Relaxed structures: HgGaBr4

In HgGaBr4, every Ga atom was replaced by Al or In. Each began in the structure of HgGaBr4, and the atoms and the lattice relaxed within its symmetry.

HgGaBr4 (P-1), relaxed in r2SCAN+rVV10 (VASP):
{"group": "P-1", "cell": {"a": 6.656, "b": 6.727, "c": 9.751, "alpha": 83.18, "beta": 74.98, "gamma": 61.18}, "sites": [["Br", "2i", 0.1031, 0.8279, 0.6685], ["Br", "2i", 0.2432, 0.4796, 0.3325], ["Br", "2i", 0.3281, 0.8309, 0.0019], ["Br", "2i", 0.4185, 0.1733, 0.6766], ["Ga", "2i", 0.384, 0.8485, 0.7563], ["Hg", "2i", 0.0568, 0.4966, 0.1181]]}

HgAlBr4 (P-1), relaxed in rev-vdW-DF2 (VASP):
{"group": "P-1", "cell": {"a": 6.658, "b": 6.748, "c": 9.799, "alpha": 83.11, "beta": 74.9, "gamma": 61.39}, "sites": [["Al", "2i", 0.388, 0.8463, 0.7568], ["Br", "2i", 0.1045, 0.8305, 0.6707], ["Br", "2i", 0.2468, 0.4772, 0.3348], ["Br", "2i", 0.3301, 0.828, 0.9998], ["Br", "2i", 0.4206, 0.1701, 0.6786], ["Hg", "2i", 0.0504, 0.4967, 0.1213]]}

HgAlBr4 (P-1), relaxed in r2SCAN+rVV10 (VASP):
{"group": "P-1", "cell": {"a": 6.651, "b": 6.706, "c": 9.777, "alpha": 83.12, "beta": 75.04, "gamma": 61.2}, "sites": [["Al", "2i", 0.39, 0.8465, 0.7565], ["Br", "2i", 0.1094, 0.8285, 0.671], ["Br", "2i", 0.2444, 0.4763, 0.3325], ["Br", "2i", 0.3299, 0.8297, 0.9983], ["Br", "2i", 0.4202, 0.1703, 0.6785], ["Hg", "2i", 0.0515, 0.495, 0.12]]}

HgInBr4 (P-1), relaxed in rev-vdW-DF2 (VASP):
{"group": "P-1", "cell": {"a": 6.765, "b": 7.013, "c": 9.886, "alpha": 83.07, "beta": 74.11, "gamma": 61.77}, "sites": [["Br", "2i", 0.0831, 0.819, 0.6626], ["Br", "2i", 0.2285, 0.4944, 0.3331], ["Br", "2i", 0.3252, 0.8278, 0.0194], ["Br", "2i", 0.4141, 0.1907, 0.6698], ["Hg", "2i", 0.0497, 0.4983, 0.1199], ["In", "2i", 0.3771, 0.8507, 0.7562]]}

HgInBr4 (P-1), relaxed in r2SCAN+rVV10 (VASP):
{"group": "P-1", "cell": {"a": 6.749, "b": 6.964, "c": 9.841, "alpha": 83.04, "beta": 74.15, "gamma": 61.56}, "sites": [["Br", "2i", 0.0856, 0.8186, 0.6632], ["Br", "2i", 0.2262, 0.4954, 0.3311], ["Br", "2i", 0.3257, 0.8297, 0.0166], ["Br", "2i", 0.4154, 0.1903, 0.6682], ["Hg", "2i", 0.0534, 0.4965, 0.1179], ["In", "2i", 0.3796, 0.8507, 0.7538]]}

HgInBr4 (P-1), held on the lattice of HgGaBr4, relaxed in r2SCAN+D3(BJ) (VASP):
{"group": "P-1", "cell": {"a": 6.682, "b": 6.761, "c": 9.797, "alpha": 83.16, "beta": 74.95, "gamma": 61.27}, "sites": [["Br", "2i", 0.0762, 0.8283, 0.6628], ["Br", "2i", 0.2216, 0.5062, 0.3339], ["Br", "2i", 0.3286, 0.832, 0.0138], ["Br", "2i", 0.4219, 0.1958, 0.6647], ["Hg", "2i", 0.0513, 0.4973, 0.1193], ["In", "2i", 0.383, 0.849, 0.7508]]}

HgInBr4 (P-1), held on the lattice of HgGaBr4, relaxed in rev-vdW-DF2 (VASP):
{"group": "P-1", "cell": {"a": 6.67, "b": 6.765, "c": 9.807, "alpha": 83.1, "beta": 74.76, "gamma": 61.45}, "sites": [["Br", "2i", 0.0692, 0.8317, 0.6624], ["Br", "2i", 0.2226, 0.5086, 0.3373], ["Br", "2i", 0.329, 0.831, 0.0161], ["Br", "2i", 0.4225, 0.1983, 0.6643], ["Hg", "2i", 0.0516, 0.4994, 0.1201], ["In", "2i", 0.3808, 0.8492, 0.7513]]}

HgInBr4 (P-1), held on the lattice of HgGaBr4, relaxed in r2SCAN+rVV10 (VASP):
{"group": "P-1", "cell": {"a": 6.655, "b": 6.729, "c": 9.759, "alpha": 83.13, "beta": 74.96, "gamma": 61.15}, "sites": [["Br", "2i", 0.071, 0.8306, 0.663], ["Br", "2i", 0.221, 0.5101, 0.3352], ["Br", "2i", 0.3297, 0.8327, 0.0131], ["Br", "2i", 0.423, 0.1969, 0.663], ["Hg", "2i", 0.0549, 0.4983, 0.1183], ["In", "2i", 0.3825, 0.8488, 0.7488]]}
